Ru3Co4Sn2 (P-3m1)

This crystal was derived from Fe3Co4Ge2 (P-3m1) by replacing Ge by Sn, then replacing Fe by Ru.

How was it computed?
PBEsol: plane-wave DFT (our DFT code), gave the structure
HSE06: hybrid DFT (our DFT code), relaxed for itself
PET-OMat-S: machine-learned potential, relaxed for itself
r2SCAN: meta-GGA DFT (GPAW), at the PBEsol geometry

Computing times, on virtual CPUs of a shared AMD EPYC server
Method | k-points | One run
PBEsol (our DFT code) | 9×9×4 | 80 s on 1 CPU
r2SCAN (GPAW) | 9×9×4 | not given
OFR2 (VASP) | 9×9×4 | not given
HSE06 (our DFT code) | 9×9×4 | 2.2 min on 16 CPUs
PET-OMat-S | n/a | under 1 s on 1 CPU
PBEsol+DMFT (w2dynamics) | 10×10×6 | not given
One run is the wall time to compute the 9-atom cell from scratch, at fixed geometry with those k-points, plus any analysis of its bands, orbitals and charges, which differs between methods. DMFT's k-points and times are for primitive cells, which can have fewer atoms, and one run covers its bands and all the iterations of its loop.

HSE06 tends to make a metal's bands too wide and its moments too large, so a GGA is often nearer to measurement. The density of states is a broadened average over interpolated bands, and can be 20% or more from the value at the Fermi level itself. Bulk Ru3Co4Sn2 was computed with parallel spins. At its relaxed geometry under PBEsol, the lower of two antiparallel starts ends about 20 meV per magnetic atom lower, so the moment, gap and stability given are not the ground state's. A review of the runs doubts the spin moment per atom and density of states from HSE06 (our DFT code), as this method may have relaxed the cell to another structure than the given one.

What does the calculation predict?
Formation energy (eV/atom): PBEsol gives 0.228, PET-OMat-S gives 0.231
Spin moment per atom (μB): PBEsol gives 0.33, HSE06 gives 1.20, r2SCAN gives 0.73
Volume per atom (Å³): PBEsol gives 13.49, PET-OMat-S gives 14.06
Bulk modulus (GPa): PET-OMat-S gives 179
Density of states at E_F (states/eV per atom): PBEsol gives 1.31, HSE06 gives 0.35, r2SCAN gives 1.01

It has no band gap in PBEsol, and the states at the Fermi level are mainly Co d and Ru d. It has none in HSE06 either. Dynamical mean-field theory (PBEsol+DMFT in w2dynamics; U = 7.3 eV and J = 0.88 eV on Co d; U = 4.7 eV and J = 0.62 eV on Ru d) describes the paramagnet at 600 K. Such results depend on U and J. The paramagnet is a Fermi liquid. It has a mass enhancement of 1.8 and unscreened d moments of up to 0.8 μB.

What is known of its stability?
At 0 K, PET-OMat-S finds no imaginary vibration in a supercell of 36 atoms. In PBEsol it is unstable against its elements.

Where are the atoms?
The crystal is trigonal, P-3m1 (No. 164), with a = 4.231 Å, c = 7.832 Å. Its sites are Ru 1a (0, 0, 0), 2d (1/3, 2/3, 0.480); Co 2c (0, 0, 0.344), 2d (1/3, 2/3, 0.178); Sn 2d (2/3, 1/3, 0.166).